Relaxed structures: SiO2

In SiO2, every Si atom was replaced by C or Ge. Each began in the structure of SiO2, and the atoms and the lattice relaxed within its symmetry.

SiO2 (P21), relaxed in MS-PBEl (VASP):
{"group": "P2_1", "cell": {"a": 5.074, "b": 8.412, "c": 5.131, "beta": 119.62}, "sites": [["O", "2a", 0.0295, 0.9013, 0.4417], ["O", "2a", 0.1475, 0.9372, 0.9993], ["O", "2a", 0.1587, 0.1869, 0.3175], ["O", "2a", 0.4128, 0.4724, 0.4429], ["Si", "2a", 0.1005, 0.3742, 0.3303], ["Si", "2a", 0.2293, 0.9996, 0.3294]]}

CO2 (C2221), unstable to distortion according to a learned potential, relaxed in PBEsol (VASP):
{"group": "C222_1", "cell": {"a": 3.896, "b": 7.166, "c": 6.799}, "sites": [["C", "8c", 0.1138, 0.1612, 0.9362], ["O", "4a", 0.2146, 0.5, 0.5], ["O", "4b", 0, 0.1198, 0.75], ["O", "8c", 0.1469, 0.1957, 0.4262]]}

CO2 (C2221), unstable to distortion according to a learned potential, relaxed in MS-PBEl (VASP):
{"group": "C222_1", "cell": {"a": 3.94, "b": 7.221, "c": 6.853}, "sites": [["C", "8c", 0.1087, 0.1615, 0.9365], ["O", "4a", 0.2228, 0.5, 0.5], ["O", "4b", 0, 0.1191, 0.75], ["O", "8c", 0.1524, 0.1963, 0.4277]]}

CO2 (C2221), unstable to distortion according to a learned potential, relaxed in LDA (SIESTA):
{"group": "C222_1", "cell": {"a": 3.822, "b": 7.117, "c": 6.725}, "sites": [["C", "8c", 0.1216, 0.1605, 0.9361], ["O", "4a", 0.1993, 0.5, 0.5], ["O", "4b", 0, 0.1156, 0.75], ["O", "8c", 0.1393, 0.1948, 0.4225]]}

GeO2 (P21), unstable to distortion according to a learned potential, relaxed in PBEsol (VASP) (doubtful):
{"group": "P2_1", "cell": {"a": 5.034, "b": 8.624, "c": 5.164, "beta": 119.14}, "sites": [["Ge", "2a", 0.0493, 0.3737, 0.3255], ["Ge", "2a", 0.2752, 0.0002, 0.3237], ["O", "2a", 0.0463, 0.8706, 0.3908], ["O", "2a", 0.1347, 0.1869, 0.2709], ["O", "2a", 0.271, 0.9373, 0.9988], ["O", "2a", 0.3458, 0.5029, 0.3928]]}

GeO2 (P21), unstable to distortion according to a learned potential, relaxed in r2SCAN (VASP):
{"group": "P2_1", "cell": {"a": 5.034, "b": 8.595, "c": 5.167, "beta": 119.16}, "sites": [["Ge", "2a", 0.0462, 0.4997, 0.3247], ["Ge", "2a", 0.2788, 0.1263, 0.3251], ["O", "2a", 0.0527, 0.9971, 0.3953], ["O", "2a", 0.1386, 0.3131, 0.2765], ["O", "2a", 0.2718, 0.063, 0.0002], ["O", "2a", 0.3422, 0.6292, 0.3949]]}

GeO2 (P21), unstable to distortion according to a learned potential, relaxed in LDA (SIESTA):
{"group": "P2_1", "cell": {"a": 4.744, "b": 8.3, "c": 5.082, "beta": 117.63}, "sites": [["Ge", "2a", 0.0141, 0.3718, 0.3215], ["Ge", "2a", 0.3024, 0.0019, 0.3124], ["O", "2a", 0.0809, 0.8525, 0.3843], ["O", "2a", 0.1053, 0.1864, 0.2192], ["O", "2a", 0.3095, 0.5199, 0.3941], ["O", "2a", 0.3302, 0.939, 0.9935]]}
